Relaxed structures: In2GaAlO6

In In2GaAlO6, every O atom was replaced by S or Se. Each began in the structure of In2GaAlO6, and the atoms and the lattice relaxed within its symmetry.

In2GaAlS6 (R3), relaxed in PBE (VASP):
{"group": "R3", "cell": {"a": 6.383, "c": 17.364}, "sites": [["Al", "3a", 0, 0, 0.345], ["Ga", "3a", 0, 0, 0.6531], ["In", "3a", 0, 0, 0.1378], ["In", "3a", 0, 0, 0.8601], ["S", "9b", 0.0183, 0.3056, 0.2548], ["S", "9b", 0.0436, 0.693, 0.4132]]}

In2GaAlSe6 (R3), relaxed in PBE (VASP):
{"group": "R3", "cell": {"a": 6.75, "c": 18.353}, "sites": [["Al", "3a", 0, 0, 0.3446], ["Ga", "3a", 0, 0, 0.6542], ["In", "3a", 0, 0, 0.1374], ["In", "3a", 0, 0, 0.8611], ["Se", "9b", 0.0196, 0.3055, 0.2538], ["Se", "9b", 0.0445, 0.6928, 0.4137]]}
